Relaxed structures: LiBeAs

In LiBeAs, every Li atom was replaced by Na, Cu, Ag or In. Each began in the structure of LiBeAs, and the atoms and the lattice relaxed within its symmetry.

InBeAs (P63/mmc), held on the lattice of LiBeAs, relaxed in PBE (VASP):
{"group": "P6_3/mmc", "cell": {"a": 3.777, "c": 7.605}, "sites": [["As", "2c", "1/3", "2/3", 0.25], ["Be", "2d", "1/3", "2/3", 0.75], ["In", "2a", 0, 0, 0]]}
